Cubic Cr6Zn6B from first principles

The starting structure is that of Mo6Co6C (Fd-3m), with Mo replaced by Cr, C replaced by B, and Co replaced by Zn.

Method
VASP relaxed the atoms and the lattice in PBE, with PBE PAW potentials (B, Cr_pv, Zn), a 520 eV cutoff, Gaussian smearing of 0.1 eV and 4×4×4 k-points along the computed cell's own vectors. The spins are collinear and spin–orbit coupling is left out, so no moment has an orbital part. An atom's moment is the part within a sphere round it, so the atoms' moments needn't add up to the cell's. In a test, such moments on V to Ni lay typically 0.2 to 0.4 μB from measured ordered moments. In a test, a search of spin orders like the one below ended with antiparallel spins for three in four known antiferromagnets, and with parallel ones for seven in eight ferromagnets.

Computing times, on virtual CPUs of a shared Intel Xeon server
Method | k-points | Work | Runs | Total CPU time
PBE (VASP) | 4×4×4 | 1 cell of 26 atoms, relaxed | 10 | 54 h
A total includes any relaxation, mostly from another method's geometry, and further runs for band edges, spin states, other properties or references, whose cells and meshes can differ.

A machine-learned potential finds that the relaxed structure, once disturbed, distorts and gains about 24 meV per atom or more. The PBE formation energy is against the pure elements, each relaxed by the same method, and has no fitted corrections. In a test on known compounds, such values lay typically 0.05 eV per atom from measured enthalpies, and over 0.18 in one case of ten.

Results
Net spin moment of the 26-atom cell: PBE gives 0.00 μB
Formation energy: PBE gives 0.204 eV/atom
Volume: PBE gives 13.40 Å³ per atom

In PBE the state given has antiparallel spins that cancel, and no gap or one of under 0.1 eV. Its spins started with sizes of 3 μB on Cr. The crystal was first relaxed from a start with parallel spins, and two other patterns of signs were then tried at that geometry. The lower lay 131 meV per atom of Cr below the first state, so it was relaxed in its turn and is the one given. The first had parallel spins, with a net moment of 2.19 μB for this cell. An order that wasn't tried may lie lower. The relaxation kept the symmetry of the atoms and their starting spins. Any distortions of under 0.02 Å were then averaged out.

As the formation energy is positive, the crystal is unstable against its elements in this method.

Structure
The crystal is cubic (Fd-3m). Its 26-atom cell in JSON:
{"lattice_angstrom": [[0.0, 5.5849, 5.5849], [5.5849, 0.0, 5.5849], [5.5849, 5.5849, 0.0]], "species": ["B", "B", "Cr", "Cr", "Cr", "Cr", "Cr", "Cr", "Cr", "Cr", "Cr", "Cr", "Cr", "Cr", "Zn", "Zn", "Zn", "Zn", "Zn", "Zn", "Zn", "Zn", "Zn", "Zn", "Zn", "Zn"], "fractional": [[0.75, 0.75, 0.75], [0.5, 0.5, 0.5], [0.5572, 0.5572, 0.9428], [0.9428, 0.5572, 0.9428], [0.5572, 0.9428, 0.9428], [0.9428, 0.9428, 0.5572], [0.5572, 0.9428, 0.5572], [0.9428, 0.5572, 0.5572], [0.6928, 0.6928, 0.3072], [0.3072, 0.6928, 0.3072], [0.6928, 0.3072, 0.3072], [0.3072, 0.3072, 0.6928], [0.6928, 0.3072, 0.6928], [0.3072, 0.6928, 0.6928], [0.9104, 0.9104, 0.2689], [0.9104, 0.2689, 0.9104], [0.2689, 0.9104, 0.9104], [0.9104, 0.9104, 0.9104], [0.3396, 0.3396, 0.9811], [0.3396, 0.9811, 0.3396], [0.9811, 0.3396, 0.3396], [0.3396, 0.3396, 0.3396], [0.125, 0.125, 0.625], [0.125, 0.625, 0.125], [0.625, 0.125, 0.125], [0.125, 0.125, 0.125]]}

Spin moments in μB, in the same order of atoms:
PBE: −0.22 0.22 2.65 2.65 2.65 2.65 2.65 2.65 −2.65 −2.65 −2.65 −2.65 −2.65 −2.65 0.00 0.00 0.00 0.00 0.00 0.00 0.00 0.00 0.00 0.00 0.00 0.00